Relaxed structures: Sr2SnO4

In Sr2SnO4, every Sr atom was replaced by Ca, Cd or Ba. Each began in the structure of Sr2SnO4, and the atoms and the lattice relaxed within its symmetry.

Sr2SnO4 (Fddd), relaxed in SG4 (VASP):
{"group": "Fddd", "origin": 2, "cell": {"a": 6.82, "b": 10.992, "c": 13.039}, "sites": [["O", "32h", 0.0402, 0.2556, 0.9473], ["Sn", "8b", 0.125, 0.125, 0.625], ["Sr", "16f", 0.125, 0.3115, 0.125]]}

Sr2SnO4 (Fddd), relaxed in r2SCAN+D3(BJ) (VASP):
{"group": "Fddd", "origin": 2, "cell": {"a": 6.813, "b": 10.97, "c": 13.076}, "sites": [["O", "32h", 0.0397, 0.256, 0.9473], ["Sn", "8b", 0.125, 0.125, 0.625], ["Sr", "16f", 0.125, 0.3102, 0.125]]}

Ca2SnO4 (Fddd), relaxed in r2SCAN (VASP):
{"group": "Fddd", "origin": 2, "cell": {"a": 6.549, "b": 10.703, "c": 12.306}, "sites": [["Ca", "16f", 0.125, 0.312, 0.125], ["O", "32h", 0.0412, 0.0001, 0.2991], ["Sn", "8b", 0.125, 0.125, 0.625]]}

Ca2SnO4 (Fddd), relaxed in PBEsol (GPAW):
{"group": "Fddd", "origin": 2, "cell": {"a": 6.514, "b": 10.646, "c": 12.215}, "sites": [["Ca", "16f", 0.125, 0.3124, 0.125], ["O", "32h", 0.0415, 0.001, 0.2988], ["Sn", "8b", 0.125, 0.125, 0.625]]}

Ca2SnO4 (Fddd), relaxed in SG4 (VASP):
{"group": "Fddd", "origin": 2, "cell": {"a": 6.53, "b": 10.671, "c": 12.227}, "sites": [["Ca", "16f", 0.125, 0.3127, 0.125], ["O", "32h", 0.0411, 0.0012, 0.2984], ["Sn", "8b", 0.125, 0.125, 0.625]]}

Ca2SnO4 (Fddd), relaxed in r2SCAN+D3(BJ) (VASP):
{"group": "Fddd", "origin": 2, "cell": {"a": 6.517, "b": 10.659, "c": 12.263}, "sites": [["Ca", "16f", 0.125, 0.3118, 0.125], ["O", "32h", 0.0411, 0.0007, 0.2989], ["Sn", "8b", 0.125, 0.125, 0.625]]}

Cd2SnO4 (Fddd), relaxed in PBEsol (GPAW):
{"group": "Fddd", "origin": 2, "cell": {"a": 6.293, "b": 10.634, "c": 11.949}, "sites": [["Cd", "16f", 0.125, 0.3123, 0.125], ["O", "32h", 0.0307, 0.0033, 0.2902], ["Sn", "8b", 0.125, 0.125, 0.625]]}

Cd2SnO4 (Fddd), relaxed in SG4 (VASP):
{"group": "Fddd", "origin": 2, "cell": {"a": 6.321, "b": 10.665, "c": 12.024}, "sites": [["Cd", "16f", 0.125, 0.3123, 0.125], ["O", "32h", 0.0311, 0.0033, 0.2906], ["Sn", "8b", 0.125, 0.125, 0.625]]}

Cd2SnO4 (Fddd), relaxed in r2SCAN+D3(BJ) (VASP):
{"group": "Fddd", "origin": 2, "cell": {"a": 6.314, "b": 10.62, "c": 12.038}, "sites": [["Cd", "16f", 0.125, 0.3109, 0.125], ["O", "32h", 0.0311, 0.0031, 0.2911], ["Sn", "8b", 0.125, 0.125, 0.625]]}

Ba2SnO4 (Fddd), relaxed in PBEsol (GPAW):
{"group": "Fddd", "origin": 2, "cell": {"a": 7.104, "b": 11.329, "c": 13.885}, "sites": [["Ba", "16f", 0.125, 0.3097, 0.125], ["O", "32h", 0.036, 0.2621, 0.9446], ["Sn", "8b", 0.125, 0.125, 0.625]]}

Ba2SnO4 (Fddd), relaxed in SG4 (VASP):
{"group": "Fddd", "origin": 2, "cell": {"a": 7.086, "b": 11.318, "c": 13.833}, "sites": [["Ba", "16f", 0.125, 0.31, 0.125], ["O", "32h", 0.0364, 0.2617, 0.9454], ["Sn", "8b", 0.125, 0.125, 0.625]]}

Ba2SnO4 (Fddd), relaxed in r2SCAN+D3(BJ) (VASP):
{"group": "Fddd", "origin": 2, "cell": {"a": 7.105, "b": 11.297, "c": 13.928}, "sites": [["Ba", "16f", 0.125, 0.3078, 0.125], ["O", "32h", 0.0352, 0.2623, 0.9453], ["Sn", "8b", 0.125, 0.125, 0.625]]}

Ca2SnO4 (Fddd), held on the lattice of Sr2SnO4, relaxed in r2SCAN (VASP):
{"group": "Fddd", "origin": 2, "cell": {"a": 6.84, "b": 11.023, "c": 13.116}, "sites": [["Ca", "16f", 0.125, 0.3142, 0.125], ["O", "32h", 0.0397, 0.2556, 0.9496], ["Sn", "8b", 0.125, 0.125, 0.625]]}

Ca2SnO4 (Fddd), held on the lattice of Sr2SnO4, relaxed in PBEsol (GPAW):
{"group": "Fddd", "origin": 2, "cell": {"a": 6.801, "b": 10.963, "c": 13.019}, "sites": [["Ca", "16f", 0.125, 0.315, 0.125], ["O", "32h", 0.0397, 0.2547, 0.95], ["Sn", "8b", 0.125, 0.125, 0.625]]}

Ca2SnO4 (Fddd), held on the lattice of Sr2SnO4, relaxed in SG4 (VASP):
{"group": "Fddd", "origin": 2, "cell": {"a": 6.82, "b": 10.992, "c": 13.039}, "sites": [["Ca", "16f", 0.125, 0.3152, 0.125], ["O", "32h", 0.0394, 0.2546, 0.9503], ["Sn", "8b", 0.125, 0.125, 0.625]]}

Ca2SnO4 (Fddd), held on the lattice of Sr2SnO4, relaxed in r2SCAN+D3(BJ) (VASP):
{"group": "Fddd", "origin": 2, "cell": {"a": 6.814, "b": 10.97, "c": 13.076}, "sites": [["Ca", "16f", 0.125, 0.3138, 0.125], ["O", "32h", 0.04, 0.2551, 0.9497], ["Sn", "8b", 0.125, 0.125, 0.625]]}
